Relaxed structures: Sn

Biaxial strain was applied to pure Sn in the (001) plane. Positive strain is tensile. The atoms and the rest of the lattice relaxed, so that the only stress is the imposed one.

Sn (I41/amd), -0.8% biaxial strain in the (001) plane, relaxed in PBEsol:
{"group": "I4_1/amd", "origin": 2, "cell": {"a": 5.782, "c": 3.178}, "sites": [["Sn", "4a", 0, 0.25, 0.875]]}

Sn (I41/amd), -1.6% biaxial strain in the (001) plane, relaxed in PBEsol:
{"group": "I4_1/amd", "origin": 2, "cell": {"a": 5.735, "c": 3.192}, "sites": [["Sn", "4a", 0, 0.25, 0.875]]}

Sn (I41/amd), -2.4% biaxial strain in the (001) plane, relaxed in PBEsol:
{"group": "I4_1/amd", "origin": 2, "cell": {"a": 5.688, "c": 3.209}, "sites": [["Sn", "4a", 0, 0.25, 0.875]]}

Sn (I41/amd), -2.4% biaxial strain in the (001) plane, other dimensions held, relaxed in PBEsol:
{"group": "I4_1/amd", "origin": 2, "cell": {"a": 5.688, "c": 3.162}, "sites": [["Sn", "4a", 0, 0.25, 0.875]]}
